Relaxed structures: Cd2AsBr

Films of Cd2AsBr with (11-20) faces were cut to different thicknesses. Each has the bulk's composition, and bare surfaces. Indices refer to the conventional cell of the ordered crystal (P3m1). The in-plane lattice was held at the bulk's, and all atoms relaxed.

Cd2AsBr (P3m1), relaxed in PBE (VASP):
{"group": "P3m1", "cell": {"a": 4.531, "c": 7.445}, "sites": [["As", "1a", 0, 0, 0.3991], ["Br", "1b", "1/3", "2/3", 0.875], ["Cd", "1a", 0, 0, 0.0544], ["Cd", "1b", "1/3", "2/3", 0.4231]]}

The (11-20) surface of Cd2AsBr (P3m1), 4.5 Å film, relaxed in PBE (VASP):
8
Lattice="7.444 0 0 0 7.8473 0 0 0 15.2381" pbc="T T F"
As 4.532 6.316 5.966
Cd 6.916 6.232 6.856
Br 1.109 4.041 7.079
Cd 4.179 0.413 7.635
Cd 4.179 4.337 7.604
Br 1.109 0.118 8.159
Cd 6.916 2.309 8.383
As 4.532 2.392 9.272

The (11-20) surface of Cd2AsBr (P3m1), 6.7 Å film, relaxed in PBE (VASP):
12
Lattice="7.444 0 0 0 7.8473 0 0 0 17.4761" pbc="T T F"
As 4.523 6.737 6.169
Br 1.066 4.003 6.74
Cd 6.934 6.198 6.787
Cd 4.169 4.328 7.039
As 4.502 2.381 8.738
Cd 7.078 2.596 8.738
Cd 4.296 7.439 8.738
Br 0.949 7.83 8.738
Cd 4.169 4.328 10.437
Br 1.066 4.003 10.737
Cd 6.934 6.198 10.689
As 4.523 6.737 11.308

The (11-20) surface of Cd2AsBr (P3m1), 9.0 Å film, relaxed in PBE (VASP):
16
Lattice="7.444 0 0 0 7.8473 0 0 0 19.7142" pbc="T T F"
As 4.557 6.576 5.962
Cd 6.93 6.221 6.821
Br 1.094 4.02 6.985
Cd 4.193 4.385 7.283
Cd 4.264 7.741 8.322
Br 0.943 0.002 8.646
Cd 7.025 2.577 8.763
As 4.467 2.482 9.007
As 4.467 6.405 10.707
Cd 7.025 6.501 10.952
Br 0.943 3.926 11.069
Cd 4.264 3.818 11.392
Cd 4.193 0.462 12.431
Br 1.094 0.096 12.729
Cd 6.93 2.297 12.893
As 4.557 2.653 13.752
